Relaxed structures: NbCl2BrI

In NbCl2BrI, one Cl atom in 12 was replaced by F or S. All runs used one cell of 30 atoms, in which the atoms and the lattice relaxed.

NbCl2BrI (Immm), relaxed in r2SCAN+D3(BJ):
{"group": "Immm", "cell": {"a": 7.358, "b": 8.125, "c": 9.649}, "sites": [["Br", "4j", 0, 0.5, 0.2852], ["Cl", "8n", 0.2357, 0.2163, 0.5], ["I", "4i", 0, 0, 0.2017], ["Nb", "4e", 0.2074, 0.5, 0.5]]}

NbCl2BrI (Immm), relaxed in rVV10:
{"group": "Immm", "cell": {"a": 7.451, "b": 8.102, "c": 9.508}, "sites": [["Br", "4j", 0, 0.5, 0.2786], ["Cl", "8n", 0.2366, 0.2126, 0.5], ["I", "4i", 0, 0, 0.2076], ["Nb", "4e", 0.2076, 0.5, 0.5]]}

NbCl2BrI (Immm), relaxed in HSE06+D3(BJ):
{"group": "Immm", "cell": {"a": 7.271, "b": 8.004, "c": 9.428}, "sites": [["Br", "4j", 0, 0.5, 0.2817], ["Cl", "8n", 0.2371, 0.2142, 0.5], ["I", "4i", 0, 0, 0.2041], ["Nb", "4e", 0.207, 0.5, 0.5]]}

F substituting for Cl in NbCl2BrI (Immm), 1 in 12, relaxed in r2SCAN+D3(BJ):
30
Lattice="0.0438 -8.1047 0 0 0 9.639 -11.0496 4.1134 4.8195" pbc="T T T"
Br -3.682 0.047 2.072
Br 0.02 -4.024 2.745
I -3.658 -3.989 2.877
Cl -1.735 -6.312 4.819
Nb -8.842 -4.042 4.819
Nb -5.805 -4.034 4.819
Nb -1.503 -4.008 4.819
F -8.898 -2.172 4.819
Cl -5.694 -1.721 4.819
Cl -1.693 -1.702 4.819
Cl -9.141 1.751 4.819
Cl -5.627 1.768 4.819
I -10.989 -3.898 6.749
I -3.658 -3.989 6.762
Br -7.325 -4.054 6.899
Br 0.02 -4.024 6.894
Br -3.682 0.047 7.567
I -7.363 0.022 7.687
Cl -5.388 -5.766 9.639
Cl -1.929 -5.733 9.639
Cl -5.399 -2.272 9.639
Cl -9.327 -2.242 9.639
Cl -1.919 -2.235 9.639
Nb -5.213 0.035 9.639
Nb -9.504 0.066 9.639
Nb -2.158 0.065 9.639
Cl -9.272 2.369 9.639
I -7.363 0.022 11.591
Br -7.325 -4.054 12.379
I -10.989 -3.898 12.529

F substituting for Cl in NbCl2BrI (Immm), 1 in 12, relaxed in rVV10:
30
Lattice="0.042 -8.0767 0 0 0 9.491 -11.1864 4.0959 4.7455" pbc="T T T"
Br -3.732 0.04 2.104
Br 0.021 -4.017 2.638
I -3.703 -3.979 2.776
Cl -1.761 -6.326 4.746
Nb -8.961 -4.015 4.746
Nb -5.879 -4.016 4.746
Nb -1.523 -3.999 4.746
F -9.02 -2.117 4.746
Cl -5.743 -1.681 4.746
Cl -1.718 -1.67 4.746
Cl -9.248 1.726 4.746
Cl -5.689 1.736 4.746
I -3.703 -3.979 6.715
I -11.129 -3.888 6.701
Br -7.418 -4.03 6.855
Br 0.021 -4.017 6.853
Br -3.732 0.04 7.387
I -7.459 0.014 7.508
Cl -5.467 -5.722 9.491
Cl -1.952 -5.687 9.491
Cl -9.433 -2.271 9.491
Cl -5.474 -2.301 9.491
Cl -1.934 -2.261 9.491
Nb -5.285 0.029 9.491
Nb -9.621 0.059 9.491
Nb -2.189 0.061 9.491
Cl -9.384 2.385 9.491
I -7.459 0.014 11.474
Br -7.418 -4.03 12.127
I -11.129 -3.888 12.281

F substituting for Cl in NbCl2BrI (Immm), 1 in 12, relaxed in HSE06+D3(BJ):
30
Lattice="0.0395 -7.9766 0 0 0 9.417 -10.9178 4.0431 4.7085" pbc="T T T"
Br -3.642 0.04 2.058
Br 0.021 -3.969 2.647
I -3.615 -3.933 2.788
Cl -1.724 -6.237 4.708
Nb -8.737 -3.959 4.708
Nb -5.741 -3.97 4.708
Nb -1.482 -3.951 4.708
F -8.816 -2.1 4.708
Cl -5.605 -1.675 4.708
Cl -1.686 -1.663 4.708
Cl -9.032 1.719 4.708
Cl -5.551 1.722 4.708
I -3.615 -3.933 6.629
I -10.866 -3.846 6.617
Br -7.239 -3.981 6.773
Br 0.021 -3.969 6.77
Br -3.642 0.04 7.359
I -7.278 0.018 7.485
Cl -5.338 -5.662 9.417
Cl -1.901 -5.629 9.417
Cl -5.348 -2.259 9.417
Cl -9.201 -2.234 9.417
Cl -1.888 -2.223 9.417
Nb -5.151 0.029 9.417
Nb -9.396 0.056 9.417
Nb -2.139 0.059 9.417
Cl -9.158 2.341 9.417
I -7.278 0.018 11.349
Br -7.239 -3.981 12.061
I -10.866 -3.846 12.217

S substituting for Cl in NbCl2BrI (Immm), 1 in 12, spin-polarized, relaxed in r2SCAN+D3(BJ):
30
Lattice="0.0162 -8.1628 0 0 0 9.5534 -11.1471 4.1038 4.7767" pbc="T T T"
I -0.074 -0.012 1.972
Br -3.739 -0.002 2.07
I -3.647 -4.082 2.812
Cl -1.748 -6.376 4.777
Nb -5.683 -4.077 4.777
Nb -1.449 -4.086 4.777
Nb -9.124 -3.888 4.777
Cl -5.613 -1.76 4.777
Cl -1.743 -1.793 4.777
S -9.241 -1.732 4.777
Cl -9.261 1.823 4.777
Cl -5.654 1.773 4.777
I -3.647 -4.082 6.741
Br -7.395 -4.08 6.759
Br -11.1 0.021 7.482
Br -3.739 -0.002 7.483
I -7.422 0.007 7.61
I -0.074 -0.012 7.581
Cl -5.443 -5.856 9.553
Cl -1.971 -5.864 9.553
Cl -9.396 -2.297 9.553
Cl -5.465 -2.312 9.553
Cl -1.999 -2.309 9.553
Nb -9.56 0.015 9.553
Nb -5.28 -0.004 9.553
Nb -2.214 -0.006 9.553
Cl -9.384 2.324 9.553
I -7.422 0.007 11.497
Br -11.1 0.021 11.624
Br -7.395 -4.08 12.347

S substituting for Cl in NbCl2BrI (Immm), 1 in 12, spin-polarized, relaxed in rVV10:
30
Lattice="0.0155 -8.1381 0 0 0 9.4143 -11.2687 4.0902 4.7071" pbc="T T T"
I -0.064 -0.01 2.005
Br -3.773 -0.002 2.1
I -3.7 -4.072 2.72
Cl -1.78 -6.385 4.707
Nb -5.767 -4.065 4.707
Nb -1.469 -4.073 4.707
Nb -9.215 -3.879 4.707
Cl -1.776 -1.758 4.707
S -9.358 -1.699 4.707
Cl -5.673 -1.724 4.707
Cl -5.72 1.737 4.707
Cl -9.381 1.786 4.707
Br -7.469 -4.068 6.73
I -3.7 -4.072 6.694
Br -11.226 0.021 7.311
Br -3.773 -0.002 7.314
I -7.502 0.005 7.441
I -0.064 -0.01 7.41
Cl -5.51 -5.808 9.414
Cl -1.979 -5.815 9.414
Cl -9.487 -2.321 9.414
Cl -5.527 -2.337 9.414
Cl -2.005 -2.333 9.414
Nb -9.664 0.014 9.414
Nb -5.337 -0.005 9.414
Nb -2.223 -0.007 9.414
Cl -9.474 2.347 9.414
I -7.502 0.005 11.388
Br -11.226 0.021 11.517
Br -7.469 -4.068 12.099

S substituting for Cl in NbCl2BrI (Immm), 1 in 12, spin-polarized, relaxed in HSE06+D3(BJ):
30
Lattice="0.0188 -8.035 0 0 0 9.3421 -11.0213 4.0434 4.671" pbc="T T T"
I -0.077 -0.009 1.954
Br -3.696 -0.001 2.056
I -3.594 -4.018 2.72
Cl -1.739 -6.295 4.671
Nb -5.6 -4.013 4.671
Nb -1.434 -4.022 4.671
Nb -9.027 -3.815 4.671
S -9.141 -1.68 4.671
Cl -5.533 -1.713 4.671
Cl -1.732 -1.745 4.671
Cl -5.576 1.727 4.671
Cl -9.174 1.782 4.671
Br -7.322 -4.015 6.637
I -3.594 -4.018 6.622
Br -10.974 0.024 7.286
Br -3.696 -0.001 7.286
I -7.339 0.006 7.419
I -0.077 -0.009 7.388
Cl -1.927 -5.752 9.342
Cl -5.391 -5.747 9.342
Cl -9.28 -2.277 9.342
Cl -5.413 -2.294 9.342
Cl -1.955 -2.286 9.342
Nb -9.457 0.016 9.342
Nb -5.214 -0.005 9.342
Nb -2.195 -0.004 9.342
Cl -9.265 2.308 9.342
I -7.339 0.006 11.265
Br -10.974 0.024 11.398
Br -7.322 -4.015 12.047
